Relaxed structures: Y5Si3

The amount of Cd in Y5Si3 was varied, by putting it in place of one Si atom in cells of 32 and 16 atoms. In each cell the atoms and the lattice relaxed.

Y5Si3 (P63/mcm), relaxed in r2SCAN+rVV10+SOC (our DFT code):
{"group": "P6_3/mcm", "cell": {"a": 8.439, "c": 6.37}, "sites": [["Si", "6g", 0, 0.3938, 0.75], ["Y", "4d", "1/3", "2/3", 0], ["Y", "6g", 0, 0.2435, 0.25]]}

Y5Si3 (P63/mcm), relaxed in r2SCAN-L (VASP):
{"group": "P6_3/mcm", "cell": {"a": 8.423, "c": 6.37}, "sites": [["Si", "6g", 0, 0.3934, 0.75], ["Y", "4d", "1/3", "2/3", 0], ["Y", "6g", 0, 0.2436, 0.25]]}

Cd substituting for Si in Y5Si3 (P63/mcm), 8.33% Cd, relaxed in r2SCAN (our DFT code):
32
Lattice="8.4729 0 0 -4.2365 7.3708 0 0 0 12.8684" pbc="T T T"
Y 2.009 0 1.605
Cd 5.071 0 1.6
Y -1.001 1.824 1.611
Si 1.68 2.908 1.611
Si -2.557 4.463 1.611
Y 3.235 5.547 1.611
Y 4.232 2.53 3.241
Y -0.005 4.841 3.241
Si 3.349 0 4.784
Y 6.403 0 4.875
Y 1.039 1.797 4.864
Si -1.665 2.897 4.863
Si 2.572 4.473 4.863
Y -3.198 5.574 4.864
Y 4.236 2.444 6.448
Y 0 4.927 6.448
Y 2.062 0 8.038
Si 5.139 0 8.039
Y -1.035 1.805 8.044
Si 1.668 2.895 8.045
Si -2.568 4.475 8.045
Y 3.201 5.566 8.045
Y 4.236 2.435 9.638
Y -0.001 4.936 9.638
Y 6.405 0 11.217
Y 1.04 1.797 11.217
Si -1.664 2.898 11.218
Si 2.573 4.473 11.218
Y -3.196 5.574 11.217
Si 3.35 0 11.313
Y 4.233 2.54 12.845
Y -0.004 4.831 12.845

Cd substituting for Si in Y5Si3 (P63/mcm), 8.33% Cd, relaxed in PBEsol (our DFT code):
32
Lattice="8.3863 0 0.0001 -4.1932 7.3064 -0.0001 0.0002 0 12.6226" pbc="T T T"
Y 1.984 0 1.577
Cd 5.017 0 1.573
Y -0.983 1.816 1.579
Si 1.674 2.885 1.579
Si -2.519 4.421 1.579
Y 3.211 5.491 1.579
Y 4.191 2.527 3.186
Y -0.003 4.779 3.186
Si 3.32 0 4.676
Y 6.332 0 4.791
Y 1.028 1.781 4.769
Si 6.734 2.875 4.774
Si 2.541 4.431 4.773
Y -3.165 5.525 4.769
Y 4.191 2.418 6.322
Y -0.002 4.889 6.322
Y 2.04 0 7.887
Si 5.081 0 7.887
Y -1.026 1.792 7.89
Si 1.652 2.877 7.89
Si -2.541 4.43 7.89
Y 3.167 5.514 7.89
Y 4.191 2.413 9.456
Y -0.003 4.893 9.456
Y 6.333 0 10.991
Y 1.028 1.781 11.008
Si 6.734 2.875 11.002
Si 2.541 4.431 11.002
Y -3.165 5.525 11.008
Si 3.321 0 11.109
Y 4.191 2.532 12.592
Y -0.002 4.774 12.592

Cd substituting for Si in Y5Si3 (P63/mcm), 8.33% Cd, relaxed in r2SCAN+rVV10+SOC (our DFT code):
32
Lattice="8.4552 0 0 -4.2276 7.3544 0 0 0 12.8063" pbc="T T T"
Y 2.004 0 1.6
Cd 5.06 0 1.6
Y -0.999 1.817 1.601
Si 1.677 2.902 1.601
Si -2.551 4.453 1.601
Y 3.229 5.537 1.601
Y 4.224 2.528 3.225
Y -0.004 4.827 3.225
Si 3.344 0 4.754
Y 6.392 0 4.848
Y 1.036 1.792 4.84
Si -1.662 2.892 4.84
Si 2.566 4.463 4.84
Y -3.191 5.562 4.84
Y 4.227 2.435 6.416
Y -0.001 4.92 6.416
Y 2.056 0 8.003
Si 5.126 0 8.003
Y -1.032 1.8 8.004
Si 1.665 2.89 8.004
Si -2.563 4.464 8.004
Y 3.195 5.554 8.004
Y 4.227 2.434 9.592
Y -0.001 4.921 9.592
Y 6.392 0 11.161
Y 1.037 1.792 11.168
Si -1.661 2.892 11.168
Si 2.566 4.463 11.168
Y -3.191 5.563 11.168
Si 3.344 0 11.255
Y 4.224 2.528 12.783
Y -0.004 4.826 12.783

Cd substituting for Si in Y5Si3 (P63/mcm), 8.33% Cd, relaxed in r2SCAN-L (VASP):
32
Lattice="8.4408 0 0 -4.2204 7.3474 0 -0.0001 0 12.8023" pbc="T T T"
Y 1.994 0 1.601
Cd 5.05 0 1.598
Y -0.995 1.82 1.601
Si 1.672 2.896 1.6
Si -2.548 4.452 1.6
Y 3.225 5.527 1.601
Y 4.215 2.535 3.225
Y -0.006 4.812 3.225
Si 3.337 0 4.749
Y 6.381 0 4.848
Y 1.036 1.79 4.843
Si -1.657 2.885 4.839
Si 2.564 4.462 4.839
Y -3.184 5.558 4.843
Y 4.221 2.43 6.414
Y 0 4.918 6.414
Y 2.054 0 8.002
Si 5.121 0 8.002
Y -1.031 1.8 8.001
Si 1.661 2.882 8.001
Si -2.56 4.465 8.001
Y 3.189 5.547 8.001
Y 4.221 2.431 9.589
Y 0 4.917 9.589
Y 6.381 0 11.153
Y 1.036 1.79 11.16
Si -1.657 2.885 11.163
Si 2.563 4.462 11.163
Y -3.185 5.558 11.16
Si 3.337 0 11.254
Y 4.214 2.536 12.778
Y -0.006 4.812 12.778

Cd substituting for Si in Y5Si3 (P63/mcm), 8.33% Cd, relaxed in HSE06 (our DFT code):
32
Lattice="8.46 0 -0.0001 -4.23 7.3483 0 -0.0001 0 12.859" pbc="T T T"
Y 1.998 0 1.607
Cd 5.06 0 1.605
Y -1 1.807 1.608
Si 1.678 2.907 1.608
Si -2.552 4.441 1.608
Y 3.23 5.542 1.608
Y 4.225 2.515 3.235
Y -0.005 4.833 3.235
Si 3.349 0 4.794
Y 6.406 0 4.86
Y 1.036 1.786 4.861
Si -1.664 2.898 4.862
Si 2.566 4.45 4.862
Y -3.194 5.563 4.861
Y 4.23 2.431 6.446
Y 0 4.918 6.446
Y 2.05 0 8.036
Si 5.121 0 8.036
Y -1.031 1.794 8.037
Si 1.669 2.895 8.037
Si -2.561 4.453 8.037
Y 3.199 5.554 8.037
Y 4.23 2.429 9.628
Y 0 4.92 9.628
Y 6.407 0 11.215
Y 1.036 1.786 11.212
Si -1.664 2.898 11.211
Si 2.566 4.45 11.211
Y -3.194 5.563 11.212
Si 3.349 0 11.283
Y 4.225 2.517 12.838
Y -0.005 4.831 12.838

Cd substituting for Si in Y5Si3 (P63/mcm), 16.7% Cd, relaxed in r2SCAN (our DFT code):
16
Lattice="0 0 6.4679 8.483 0 0 4.2415 7.4295 0" pbc="T T T"
Y 2.015 0 1.616
Cd 5.09 0 1.615
Y 7.48 1.849 1.618
Si 1.683 2.924 1.618
Si 5.925 4.505 1.618
Y 3.238 5.58 1.618
Y 4.237 2.544 3.245
Y 8.479 4.885 3.245
Si 3.364 0 4.853
Y 6.391 0 4.852
Y 1.045 1.811 4.85
Si 6.819 2.917 4.85
Si 2.577 4.512 4.85
Y 5.287 5.619 4.85
Y 4.237 2.547 6.457
Y 8.479 4.883 6.457

Cd substituting for Si in Y5Si3 (P63/mcm), 16.7% Cd, relaxed in PBEsol (our DFT code):
16
Lattice="0.0001 0 6.3348 8.3927 0 0.0001 4.1963 7.3688 0" pbc="T T T"
Y 1.987 0 1.583
Cd 5.035 0 1.582
Y 7.406 1.842 1.584
Si 1.673 2.904 1.584
Si 5.87 4.465 1.585
Y 3.209 5.526 1.584
Y 4.191 2.534 3.188
Y 8.388 4.834 3.188
Si 3.332 0 4.753
Y 6.317 0 4.752
Y 1.033 1.796 4.751
Si 6.74 2.892 4.75
Si 10.936 4.477 4.75
Y 5.23 5.573 4.751
Y 4.192 2.537 6.314
Y 8.388 4.832 6.314

Cd substituting for Si in Y5Si3 (P63/mcm), 16.7% Cd, relaxed in r2SCAN+rVV10+SOC (our DFT code):
16
Lattice="0.0001 0 6.435 8.4651 0 0.0001 4.2325 7.4106 0.0001" pbc="T T T"
Y 2.01 0 1.608
Cd 5.079 0 1.608
Y 7.465 1.842 1.609
Si 1.681 2.918 1.609
Si 5.913 4.492 1.609
Y 3.232 5.569 1.609
Y 4.228 2.537 3.229
Y 8.461 4.874 3.23
Si 3.359 0 4.827
Y 6.381 0 4.827
Y 1.042 1.805 4.826
Si 6.803 2.91 4.826
Si 2.57 4.5 4.826
Y 5.275 5.606 4.826
Y 4.228 2.538 6.423
Y 8.461 4.873 6.423

Cd substituting for Si in Y5Si3 (P63/mcm), 16.7% Cd, relaxed in r2SCAN-L (VASP):
16
Lattice="0.0001 0 6.433 8.4521 0 0.0001 4.226 7.4098 0.0001" pbc="T T T"
Y 1.999 0 1.607
Cd 5.07 0 1.607
Y 7.455 1.846 1.609
Si 1.677 2.913 1.609
Si 5.903 4.497 1.609
Y 3.229 5.563 1.609
Y 4.221 2.545 3.23
Y 8.447 4.865 3.23
Si 3.355 0 4.826
Y 6.372 0 4.825
Y 1.043 1.802 4.824
Si 6.795 2.905 4.825
Si 2.569 4.504 4.824
Y 5.269 5.608 4.825
Y 4.221 2.547 6.42
Y 8.447 4.863 6.42

Cd substituting for Si in Y5Si3 (P63/mcm), 16.7% Cd, relaxed in HSE06 (our DFT code):
16
Lattice="0 0 6.4756 8.4839 0 0 4.2419 7.3955 0" pbc="T T T"
Y 2.009 0 1.618
Cd 5.078 0 1.617
Y 7.485 1.827 1.62
Si 1.686 2.924 1.62
Si 5.928 4.472 1.62
Y 3.243 5.568 1.62
Y 4.236 2.523 3.242
Y 8.478 4.873 3.242
Si 3.37 0 4.858
Y 6.411 0 4.858
Y 1.041 1.795 4.856
Si 6.816 2.918 4.856
Si 2.574 4.477 4.856
Y 5.283 5.601 4.856
Y 4.236 2.525 6.471
Y 8.478 4.87 6.471
